Relaxed structures: Ga5Al3As8

In Ga5Al3As8, one Ga atom in 20 (site 2 of 2) was replaced by Zn, In or Sn. All runs used one cell of 64 atoms, in which the atoms and the lattice relaxed.

Ga5Al3As8 (P-4m2), relaxed in r2SCAN:
{"group": "P-4m2", "cell": {"a": 8.023, "c": 5.669}, "sites": [["Al", "1d", 0, 0, 0.5], ["Al", "2g", 0, 0.5, 0.5011], ["As", "4j", 0, 0.25, 0.7498], ["As", "4k", 0.2498, 0.5, 0.2506], ["Ga", "1c", 0.5, 0.5, 0.5], ["Ga", "4h", 0.2503, 0.2503, 0]]}

Ga5Al3As8 (P-4m2), relaxed in PBEsol:
{"group": "P-4m2", "cell": {"a": 8.014, "c": 5.662}, "sites": [["Al", "1d", 0, 0, 0.5], ["Al", "2g", 0, 0.5, 0.501], ["As", "4j", 0, 0.25, 0.7503], ["As", "4k", 0.25, 0.5, 0.2505], ["Ga", "1c", 0.5, 0.5, 0.5], ["Ga", "4h", 0.2504, 0.2504, 0]]}

Ga5Al3As8 (P-4m2), relaxed in r2SCAN+rVV10:
{"group": "P-4m2", "cell": {"a": 7.998, "c": 5.651}, "sites": [["Al", "1d", 0, 0, 0.5], ["Al", "2g", 0, 0.5, 0.5011], ["As", "4j", 0, 0.25, 0.75], ["As", "4k", 0.2499, 0.5, 0.2506], ["Ga", "1c", 0.5, 0.5, 0.5], ["Ga", "4h", 0.2504, 0.2504, 0]]}

Ga5Al3As8 (P-4m2), relaxed in HISS:
{"group": "P-4m2", "cell": {"a": 7.99, "c": 5.647}, "sites": [["Al", "1d", 0, 0, 0.5], ["Al", "2g", 0, 0.5, 0.5009], ["As", "4j", 0, 0.25, 0.7504], ["As", "4k", 0.2501, 0.5, 0.2503], ["Ga", "1c", 0.5, 0.5, 0.5], ["Ga", "4h", 0.2503, 0.2503, 0]]}

Ga5Al3As8 (P-4m2), relaxed in HSE06:
{"group": "P-4m2", "cell": {"a": 8.04, "c": 5.68}, "sites": [["Al", "1d", 0, 0, 0.5], ["Al", "2g", 0, 0.5, 0.5008], ["As", "4j", 0, 0.25, 0.7494], ["As", "4k", 0.2496, 0.5, 0.2506], ["Ga", "1c", 0.5, 0.5, 0.5], ["Ga", "4h", 0.2502, 0.2502, 0]]}

Zn substituting for Ga (site 2 of 2) in Ga5Al3As8 (P-4m2), 1 in 20, relaxed in r2SCAN:
{"group": "I-42m", "cell": {"a": 11.335, "c": 22.699}, "sites": [["Al", "4c", 0, 0.5, 0], ["Al", "4d", 0, 0.5, 0.25], ["Al", "8i", 0.2491, 0.2491, 0.0004], ["Al", "8i", 0.2494, 0.2494, 0.7498], ["As", "8i", 0.1244, 0.1244, 0.062], ["As", "8i", 0.1248, 0.1248, 0.5623], ["As", "8i", 0.1249, 0.1249, 0.8129], ["As", "8i", 0.1252, 0.1252, 0.3123], ["As", "16j", 0.1244, 0.3747, 0.6877], ["As", "16j", 0.1247, 0.3744, 0.9375], ["Ga", "2b", 0, 0, 0.5], ["Ga", "4e", 0, 0, 0.2497], ["Ga", "16j", 0.0004, 0.2499, 0.3752], ["Ga", "16j", 0.0023, 0.2489, 0.1246], ["Zn", "2a", 0, 0, 0]]}

Zn substituting for Ga (site 2 of 2) in Ga5Al3As8 (P-4m2), 1 in 20, relaxed in PBEsol:
{"group": "I-42m", "cell": {"a": 11.32, "c": 22.674}, "sites": [["Al", "4c", 0, 0.5, 0], ["Al", "4d", 0, 0.5, 0.25], ["Al", "8i", 0.249, 0.249, 0.0005], ["Al", "8i", 0.2494, 0.2494, 0.7498], ["As", "8i", 0.1238, 0.1238, 0.0618], ["As", "8i", 0.1248, 0.1248, 0.5624], ["As", "8i", 0.1248, 0.1248, 0.813], ["As", "8i", 0.1251, 0.1251, 0.3123], ["As", "16j", 0.1245, 0.3747, 0.6875], ["As", "16j", 0.1247, 0.3743, 0.9374], ["Ga", "2b", 0, 0, 0.5], ["Ga", "4e", 0, 0, 0.2497], ["Ga", "16j", 0.0004, 0.2499, 0.3752], ["Ga", "16j", 0.0024, 0.2488, 0.1245], ["Zn", "2a", 0, 0, 0]]}

In substituting for Ga (site 2 of 2) in Ga5Al3As8 (P-4m2), 1 in 20, relaxed in r2SCAN:
{"group": "I-42m", "cell": {"a": 11.371, "c": 22.733}, "sites": [["Al", "4c", 0, 0.5, 0], ["Al", "4d", 0, 0.5, 0.25], ["Al", "8i", 0.2481, 0.2481, 0.4998], ["Al", "8i", 0.2497, 0.2497, 0.7499], ["As", "8i", 0.124, 0.124, 0.5624], ["As", "8i", 0.125, 0.125, 0.8125], ["As", "8i", 0.1252, 0.1252, 0.3123], ["As", "8i", 0.132, 0.132, 0.0659], ["As", "16j", 0.1234, 0.3741, 0.6882], ["As", "16j", 0.1249, 0.3749, 0.9375], ["Ga", "2b", 0, 0, 0.5], ["Ga", "4e", 0, 0, 0.2501], ["Ga", "16j", 0.0003, 0.2494, 0.3751], ["Ga", "16j", 0.0004, 0.252, 0.1262], ["In", "2a", 0, 0, 0]]}

In substituting for Ga (site 2 of 2) in Ga5Al3As8 (P-4m2), 1 in 20, relaxed in PBEsol:
{"group": "I-42m", "cell": {"a": 11.358, "c": 22.708}, "sites": [["Al", "4c", 0, 0.5, 0], ["Al", "4d", 0, 0.5, 0.25], ["Al", "8i", 0.2482, 0.2482, 0.4997], ["Al", "8i", 0.2497, 0.2497, 0.7499], ["As", "8i", 0.124, 0.124, 0.5624], ["As", "8i", 0.1248, 0.1248, 0.8125], ["As", "8i", 0.1251, 0.1251, 0.3123], ["As", "8i", 0.1319, 0.1319, 0.0659], ["As", "16j", 0.1234, 0.3741, 0.688], ["As", "16j", 0.1248, 0.3749, 0.9374], ["Ga", "2b", 0, 0, 0.5], ["Ga", "4e", 0, 0, 0.2501], ["Ga", "16j", 0.0003, 0.2494, 0.3751], ["Ga", "16j", 0.0003, 0.252, 0.1262], ["In", "2a", 0, 0, 0]]}

In substituting for Ga (site 2 of 2) in Ga5Al3As8 (P-4m2), 1 in 20, relaxed in HISS:
{"group": "I-42m", "cell": {"a": 11.324, "c": 22.645}, "sites": [["Al", "4c", 0, 0.5, 0], ["Al", "4d", 0, 0.5, 0.25], ["Al", "8i", 0.2482, 0.2482, 0.4998], ["Al", "8i", 0.2497, 0.2497, 0.7499], ["As", "8i", 0.1239, 0.1239, 0.5625], ["As", "8i", 0.1248, 0.1248, 0.8125], ["As", "8i", 0.1251, 0.1251, 0.3124], ["As", "8i", 0.1316, 0.1316, 0.0658], ["As", "16j", 0.1235, 0.3742, 0.688], ["As", "16j", 0.1249, 0.3749, 0.9374], ["Ga", "2b", 0, 0, 0.5], ["Ga", "4e", 0, 0, 0.2501], ["Ga", "16j", 0.0003, 0.2494, 0.3751], ["Ga", "16j", 0.0003, 0.2519, 0.1261], ["In", "2a", 0, 0, 0]]}

In substituting for Ga (site 2 of 2) in Ga5Al3As8 (P-4m2), 1 in 20, relaxed in HSE06:
{"group": "I-42m", "cell": {"a": 11.395, "c": 22.777}, "sites": [["Al", "4c", 0, 0.5, 0], ["Al", "4d", 0, 0.5, 0.25], ["Al", "8i", 0.2482, 0.2482, 0.4999], ["Al", "8i", 0.2497, 0.2497, 0.75], ["As", "8i", 0.1242, 0.1242, 0.5624], ["As", "8i", 0.125, 0.125, 0.8125], ["As", "8i", 0.1253, 0.1253, 0.3123], ["As", "8i", 0.1318, 0.1318, 0.0657], ["As", "16j", 0.1235, 0.3742, 0.6882], ["As", "16j", 0.1249, 0.3749, 0.9376], ["Ga", "2b", 0, 0, 0.5], ["Ga", "4e", 0, 0, 0.2501], ["Ga", "16j", 0.0003, 0.2496, 0.3751], ["Ga", "16j", 0.0004, 0.2521, 0.1261], ["In", "2a", 0, 0, 0]]}

Sn substituting for Ga (site 2 of 2) in Ga5Al3As8 (P-4m2), 1 in 20, relaxed in r2SCAN:
{"group": "I-42m", "cell": {"a": 11.398, "c": 22.773}, "sites": [["Al", "4c", 0, 0.5, 0], ["Al", "4d", 0, 0.5, 0.25], ["Al", "8i", 0.2473, 0.2473, 0.499], ["Al", "8i", 0.2497, 0.2497, 0.2498], ["As", "8i", 0.1245, 0.1245, 0.5624], ["As", "8i", 0.1251, 0.1251, 0.8119], ["As", "8i", 0.1251, 0.1251, 0.3124], ["As", "8i", 0.1327, 0.1327, 0.0663], ["As", "16j", 0.1239, 0.3743, 0.6881], ["As", "16j", 0.1244, 0.3749, 0.4376], ["Ga", "2b", 0, 0, 0.5], ["Ga", "4e", 0, 0, 0.2504], ["Ga", "16j", 0.0001, 0.2493, 0.625], ["Ga", "16j", 0.0019, 0.253, 0.8733], ["Sn", "2a", 0, 0, 0]]}

Sn substituting for Ga (site 2 of 2) in Ga5Al3As8 (P-4m2), 1 in 20, relaxed in PBEsol:
{"group": "I-42m", "cell": {"a": 11.384, "c": 22.752}, "sites": [["Al", "4c", 0, 0.5, 0], ["Al", "4d", 0, 0.5, 0.25], ["Al", "8i", 0.2474, 0.2474, 0.4989], ["Al", "8i", 0.2496, 0.2496, 0.2498], ["As", "8i", 0.1245, 0.1245, 0.5625], ["As", "8i", 0.125, 0.125, 0.8118], ["As", "8i", 0.125, 0.125, 0.3125], ["As", "8i", 0.1327, 0.1327, 0.0665], ["As", "16j", 0.124, 0.3742, 0.6879], ["As", "16j", 0.1244, 0.3749, 0.4374], ["Ga", "2b", 0, 0, 0.5], ["Ga", "4e", 0, 0, 0.2505], ["Ga", "16j", 0.0001, 0.2492, 0.625], ["Ga", "16j", 0.0021, 0.2529, 0.8733], ["Sn", "2a", 0, 0, 0]]}

Sn substituting for Ga (site 2 of 2) in Ga5Al3As8 (P-4m2), 1 in 20, relaxed in r2SCAN+rVV10:
{"group": "I-42m", "cell": {"a": 11.362, "c": 22.698}, "sites": [["Al", "4c", 0, 0.5, 0], ["Al", "4d", 0, 0.5, 0.25], ["Al", "8i", 0.2473, 0.2473, 0.4989], ["Al", "8i", 0.2497, 0.2497, 0.2498], ["As", "8i", 0.1245, 0.1245, 0.5624], ["As", "8i", 0.125, 0.125, 0.8119], ["As", "8i", 0.1251, 0.1251, 0.3124], ["As", "8i", 0.1327, 0.1327, 0.0664], ["As", "16j", 0.1239, 0.3742, 0.688], ["As", "16j", 0.1245, 0.3749, 0.4375], ["Ga", "2b", 0, 0, 0.5], ["Ga", "4e", 0, 0, 0.2504], ["Ga", "16j", 0.0001, 0.2492, 0.625], ["Ga", "16j", 0.0019, 0.2529, 0.8733], ["Sn", "2a", 0, 0, 0]]}

Sn substituting for Ga (site 2 of 2) in Ga5Al3As8 (P-4m2), 1 in 20, relaxed in HSE06:
{"group": "I-42m", "cell": {"a": 11.421, "c": 22.823}, "sites": [["Al", "4c", 0, 0.5, 0], ["Al", "4d", 0, 0.5, 0.25], ["Al", "8i", 0.2474, 0.2474, 0.4991], ["Al", "8i", 0.2497, 0.2497, 0.2498], ["As", "8i", 0.1247, 0.1247, 0.5624], ["As", "8i", 0.1252, 0.1252, 0.8119], ["As", "8i", 0.1252, 0.1252, 0.3124], ["As", "8i", 0.1324, 0.1324, 0.0661], ["As", "16j", 0.124, 0.3743, 0.6881], ["As", "16j", 0.1244, 0.3749, 0.4377], ["Ga", "2b", 0, 0, 0.5], ["Ga", "4e", 0, 0, 0.2504], ["Ga", "16j", 0.0002, 0.2494, 0.625], ["Ga", "16j", 0.0019, 0.253, 0.8734], ["Sn", "2a", 0, 0, 0]]}
